Computed properties of SiZr5N6 (C2/m)

SiZr5N6 was derived from HfZr5N6 (C2/m; itself made from ZrN by substitution) by replacing Hf by Si.

VASP relaxed the cell in PBE, with PBE PAW potentials (N, Si, Zr_sv), a 520 eV cutoff, Gaussian smearing of 0.1 eV. A copy was also relaxed with the machine-learned potential PET-MAD-S 1.6.

Computing times, on virtual CPUs of a shared server
Method | k-points | One run
PBE (VASP) | 9×5×9 | 5.1 min on 2 CPUs
PET-MAD-S 1.6 | n/a | under 1 s on 1 CPU
One run is the wall time to compute the 12-atom cell from scratch, at fixed geometry with those k-points, plus any analysis of its bands, orbitals and charges, which differs between methods.

A machine-learned potential finds that this structure, once disturbed, distorts and gains at least 40 meV per atom. The density of states is a broadened average over interpolated bands, and can be 20% or more from the value at the Fermi level itself.

{"space_group": "C2/m (No. 12)", "abc_angstrom": [14.041, 3.156, 6.456], "angles": [90, 103.71, 90], "sites": [["N", "4i", 0.1387, 0, 0.0706], ["N", "4i", 0.4984, 0, 0.2204], ["N", "4i", 0.1619, 0, 0.5791], ["Zr", "4i", 0.333, 0, 0.1637], ["Zr", "4i", 0.3306, 0, 0.6667], ["Zr", "2c", 0, 0, 0.5], ["Si", "2a", 0, 0, 0]]}

Method | Formation energy (eV/atom) | Volume per atom (Å³) | Bulk modulus (GPa) | Density of states within 0.4 eV of E_F (states/eV per atom)
PBE | −1.381 | 11.58 | n/a | 0.28
PET-MAD-S 1.6 | −1.570 | 11.46 | 215 | n/a

It has no band gap in PBE, and the states at the Fermi level are mainly Zr d. Local-orbital LDA in the program SIESTA disagrees on the formation energy, giving −2.054 eV/atom.

At 0 K, PET-MAD-S 1.6 finds it unstable, with imaginary vibration at the zone centre (down to 241i cm⁻¹).